TiNb3TaC5 (I4mm)

This crystal was modelled from TiHf3TaC5 (I4mm; itself made from HfC by substitution) by replacing Hf by Nb.

How was it computed?
The geometry is from PBEsol (VASP, 520 eV cutoff) under symmetry constraints. Values from the machine-learned potential SevenNet-0 follow a separate relaxation.

Computing times, on virtual CPUs of a shared server
Method | k-points | One run
PBEsol (VASP) | 9×9×9 | 3.8 min on 1 CPU
revTPSS (VASP) | 9×9×9 | 2.7 min on 8 CPUs
SevenNet-0 | n/a | under 1 s on 1 CPU
One run is the wall time to compute the 10-atom cell from scratch, at fixed geometry with those k-points, plus any analysis of its bands, orbitals and charges, which differs between methods.

The formation energy's elemental references include diamond-cubic C. The density of states is a broadened average over interpolated bands, and can be 20% or more from the value at the Fermi level itself.

Where are the atoms?
The crystal is tetragonal, I4mm (No. 107), with a = 3.127 Å, c = 22.099 Å. Its sites are C 2a (0, 0, 0.0983), 2a (0, 0, 0.6997), 2a (0, 0, 0.3000), 2a (0, 0, 0.9020), 2a (0, 0, 0.4999); Ti 2a (0, 0, 0); Nb 2a (0, 0, 0.5973), 2a (0, 0, 0.8009), 2a (0, 0, 0.4023); Ta 2a (0, 0, 0.1995).

What does the calculation predict?
Property | Method and value
Formation energy (eV/atom) | PBEsol gives −0.718, SevenNet-0 gives −0.640
Volume per atom (Å³) | PBEsol gives 10.80, SevenNet-0 gives 11.18
Bulk modulus (GPa) | SevenNet-0 gives 292
Density of states at E_F (states/eV per atom) | PBEsol gives 0.34

It has no band gap in PBEsol.

What is known of its stability?
At 0 K, SevenNet-0 finds no imaginary vibration in a supercell of 40 atoms.